Rb4EuCl6 (R-3c)

The starting structure is that of Cs4PbBr6 (R-3c), with Pb replaced by Eu, Cs replaced by Rb, and Br replaced by Cl.

VASP relaxed the atoms and the lattice in PBE+U, with PBE PAW potentials (Cl, Rb_sv, Eu), a 520 eV cutoff, Gaussian smearing of 0.05 eV, U = 6 eV on Eu f and 3×3×3 k-points along the computed cell's own vectors. The spins are collinear and spin–orbit coupling is left out, so no moment has an orbital part. An atom's moment is the part within a sphere round it, so the atoms' moments needn't add up to the cell's. In a test, a search of spin orders like the one below ended with antiparallel spins for three in four known antiferromagnets, and with parallel ones for seven in eight ferromagnets.

Computing times, on virtual CPUs of a shared Intel Xeon server
Method | k-points | Work | Runs | Total CPU time
PBE+U (VASP) | 3×3×3 | 1 cell of 22 atoms, relaxed | 3 | 1.8 h
A total includes any relaxation, mostly from another method's geometry, and further runs for band edges, spin states, other properties or references, whose cells and meshes can differ.

The PBE+U formation energy is against the pure elements, each relaxed by the same method. It includes the fitted corrections of Wang et al. (2021) that the Materials Project uses: −0.614 eV for each Cl. In a test on known compounds, such values lay typically 0.05 eV per atom from measured enthalpies, and over 0.18 in one case of ten. It doesn't show whether the crystal is stable against other compounds.

Property | Method and value
Net spin moment of the 22-atom cell | PBE+U gives 14.00 μB
Formation energy | PBE+U gives −2.437 eV/atom
Volume | PBE+U gives 35.74 Å³ per atom

In PBE+U the state given has parallel spins, and a gap at the computed k-points. Its spins started with sizes of 7 μB on Eu. The crystal was first relaxed from a start with parallel spins, and one other pattern of signs was then tried at that geometry. The first state is the one given. The other had antiparallel spins that cancel, and lay within 1 meV per atom of Eu of it, above or below. So small a difference leaves the true order open. The relaxation kept the symmetry of the atoms and their starting spins. Any distortions of under 0.02 Å were then averaged out.

The crystal is trigonal, R-3c (No. 167, hexagonal axes), with a = 13.022 Å, c = 16.061 Å. These and the sites are of the conventional cell, and the computed one has 22 atoms.

Element | Site | Position | Spin moment in PBE+U (μB)
Cl | 36f | 0.1926, 0.0299, 0.1045 | −0.01
Rb | 6a | 0, 0, 1/4 | 0.00
Rb | 18e | 0, 0.3688, 1/4 | 0.00
Eu | 6b | 0, 0, 0 | 6.74